Relaxed structures: Ni5Ag3In4

A uniaxial stress strained Ni5Ag3In4 along [11-20]. Positive strain is tensile. The atoms and the rest of the lattice relaxed, so that the only stress is the imposed one.

Ni5Ag3In4 (P3m1), unstable to distortion according to a learned potential, relaxed in PBEsol (VASP):
{"group": "P3m1", "cell": {"a": 4.369, "c": 10.978}, "sites": [["Ag", "1a", 0, 0, 0.9899], ["Ag", "1b", "1/3", "2/3", 0.0873], ["Ag", "1b", "1/3", "2/3", 0.5831], ["In", "1b", "1/3", "2/3", 0.3461], ["In", "1b", "1/3", "2/3", 0.8385], ["In", "1c", "2/3", "1/3", 0.173], ["In", "1c", "2/3", "1/3", 0.6609], ["Ni", "1a", 0, 0, 0.2635], ["Ni", "1a", 0, 0, 0.4923], ["Ni", "1a", 0, 0, 0.7423], ["Ni", "1c", "2/3", "1/3", 0.4176], ["Ni", "1c", "2/3", "1/3", 0.9055]]}

Ni5Ag3In4 (P3m1), +1.5% uniaxial strain along [11-20], relaxed in r2SCAN (VASP):
{"group": "Cm", "cell": {"a": 7.515, "b": 4.46, "c": 11.082, "beta": 92.07}, "sites": [["Ag", "2a", 0.3317, 0, 0.913], ["Ag", "2a", 0.3395, 0, 0.4176], ["Ag", "2a", 0.4987, 0.5, 0.0107], ["In", "2a", 0.1649, 0.5, 0.8251], ["In", "2a", 0.174, 0.5, 0.3395], ["In", "2a", 0.3261, 0, 0.6536], ["In", "2a", 0.335, 0, 0.1622], ["Ni", "2a", 0.0005, 0, 0.5075], ["Ni", "2a", 0.0045, 0, 0.2578], ["Ni", "2a", 0.1632, 0.5, 0.5818], ["Ni", "2a", 0.1683, 0.5, 0.0972], ["Ni", "2a", 0.4937, 0.5, 0.7341]]}

Ni5Ag3In4 (P3m1), +1.5% uniaxial strain along [11-20], relaxed in PBEsol (VASP):
{"group": "Cm", "cell": {"a": 7.468, "b": 4.435, "c": 10.976, "beta": 92.21}, "sites": [["Ag", "2a", 0.3315, 0, 0.9126], ["Ag", "2a", 0.34, 0, 0.417], ["Ag", "2a", 0.4987, 0.5, 0.0099], ["In", "2a", 0.1647, 0.5, 0.8271], ["In", "2a", 0.1744, 0.5, 0.3394], ["In", "2a", 0.3257, 0, 0.6537], ["In", "2a", 0.3351, 0, 0.1615], ["Ni", "2a", 0.0006, 0, 0.5076], ["Ni", "2a", 0.0048, 0, 0.2577], ["Ni", "2a", 0.1628, 0.5, 0.5825], ["Ni", "2a", 0.1682, 0.5, 0.0948], ["Ni", "2a", 0.4935, 0.5, 0.7362]]}

Ni5Ag3In4 (P3m1), +3% uniaxial strain along [11-20], relaxed in r2SCAN (VASP):
{"group": "Cm", "cell": {"a": 7.441, "b": 4.526, "c": 11.073, "beta": 93.56}, "sites": [["Ag", "2a", 0.3311, 0, 0.9129], ["Ag", "2a", 0.3414, 0, 0.4177], ["Ag", "2a", 0.4975, 0.5, 0.0102], ["In", "2a", 0.1651, 0.5, 0.8255], ["In", "2a", 0.1779, 0.5, 0.3399], ["In", "2a", 0.3229, 0, 0.6535], ["In", "2a", 0.3355, 0, 0.1622], ["Ni", "2a", 0.0064, 0, 0.2575], ["Ni", "2a", 0.1629, 0.5, 0.5821], ["Ni", "2a", 0.1693, 0.5, 0.0975], ["Ni", "2a", 0.4906, 0.5, 0.7337], ["Ni", "2a", 0.4995, 0.5, 0.5074]]}

Ni5Ag3In4 (P3m1), +3% uniaxial strain along [11-20], relaxed in PBEsol (VASP):
{"group": "Cm", "cell": {"a": 7.394, "b": 4.5, "c": 10.969, "beta": 93.73}, "sites": [["Ag", "2a", 0.3309, 0, 0.9125], ["Ag", "2a", 0.3419, 0, 0.4171], ["Ag", "2a", 0.4976, 0.5, 0.0094], ["In", "2a", 0.1649, 0.5, 0.8275], ["In", "2a", 0.1782, 0.5, 0.3399], ["In", "2a", 0.3225, 0, 0.6537], ["In", "2a", 0.3355, 0, 0.1615], ["Ni", "2a", 0.0067, 0, 0.2574], ["Ni", "2a", 0.1624, 0.5, 0.5828], ["Ni", "2a", 0.1691, 0.5, 0.0952], ["Ni", "2a", 0.4906, 0.5, 0.7357], ["Ni", "2a", 0.4995, 0.5, 0.5073]]}

Ni5Ag3In4 (P3m1), +4.5% uniaxial strain along [11-20], relaxed in r2SCAN (VASP):
{"group": "Cm", "cell": {"a": 7.378, "b": 4.592, "c": 11.065, "beta": 94.72}, "sites": [["Ag", "2a", 0.3308, 0, 0.9128], ["Ag", "2a", 0.3416, 0, 0.4177], ["Ag", "2a", 0.4961, 0.5, 0.0096], ["In", "2a", 0.1662, 0.5, 0.8259], ["In", "2a", 0.1802, 0.5, 0.3404], ["In", "2a", 0.3214, 0, 0.6535], ["In", "2a", 0.3351, 0, 0.1622], ["Ni", "2a", 0.0071, 0, 0.257], ["Ni", "2a", 0.1641, 0.5, 0.5824], ["Ni", "2a", 0.1698, 0.5, 0.098], ["Ni", "2a", 0.4894, 0.5, 0.7333], ["Ni", "2a", 0.4981, 0.5, 0.507]]}

Ni5Ag3In4 (P3m1), +4.5% uniaxial strain along [11-20], relaxed in PBEsol (VASP):
{"group": "Cm", "cell": {"a": 7.331, "b": 4.566, "c": 10.964, "beta": 94.9}, "sites": [["Ag", "2a", 0.3309, 0, 0.9125], ["Ag", "2a", 0.3418, 0, 0.4172], ["Ag", "2a", 0.4967, 0.5, 0.0088], ["In", "2a", 0.1661, 0.5, 0.8279], ["In", "2a", 0.1801, 0.5, 0.3405], ["In", "2a", 0.3214, 0, 0.6537], ["In", "2a", 0.3351, 0, 0.1615], ["Ni", "2a", 0.0067, 0, 0.2567], ["Ni", "2a", 0.1637, 0.5, 0.5832], ["Ni", "2a", 0.1697, 0.5, 0.0959], ["Ni", "2a", 0.4896, 0.5, 0.7353], ["Ni", "2a", 0.4983, 0.5, 0.5068]]}

Ni5Ag3In4 (P3m1), +4.5% uniaxial strain along [11-20], other dimensions held, relaxed in r2SCAN (VASP):
{"group": "Cm", "cell": {"a": 7.611, "b": 4.592, "c": 11.088, "beta": 90.0}, "sites": [["Ag", "2a", 0.3295, 0, 0.5843], ["Ag", "2a", 0.3331, 0, 0.0877], ["Ag", "2a", 0.4966, 0.5, 0.9888], ["In", "2a", 0.1691, 0.5, 0.6593], ["In", "2a", 0.1707, 0.5, 0.1734], ["In", "2a", 0.3311, 0, 0.8386], ["In", "2a", 0.3347, 0, 0.3468], ["Ni", "2a", 0.0024, 0, 0.7405], ["Ni", "2a", 0.165, 0.5, 0.9023], ["Ni", "2a", 0.1725, 0.5, 0.4158], ["Ni", "2a", 0.4959, 0.5, 0.494], ["Ni", "2a", 0.4994, 0.5, 0.2682]]}

Ni5Ag3In4 (P3m1), +4.5% uniaxial strain along [11-20], other dimensions held, relaxed in PBEsol (VASP):
{"group": "Cm", "cell": {"a": 7.567, "b": 4.566, "c": 10.978, "beta": 90.0}, "sites": [["Ag", "2a", 0.3294, 0, 0.5853], ["Ag", "2a", 0.3329, 0, 0.0884], ["Ag", "2a", 0.4966, 0.5, 0.9899], ["In", "2a", 0.1689, 0.5, 0.6594], ["In", "2a", 0.1707, 0.5, 0.1711], ["In", "2a", 0.3308, 0, 0.8397], ["In", "2a", 0.3349, 0, 0.3469], ["Ni", "2a", 0, 0, 0.2652], ["Ni", "2a", 0.0023, 0, 0.7405], ["Ni", "2a", 0.1645, 0.5, 0.9051], ["Ni", "2a", 0.1727, 0.5, 0.4149], ["Ni", "2a", 0.4963, 0.5, 0.4936]]}
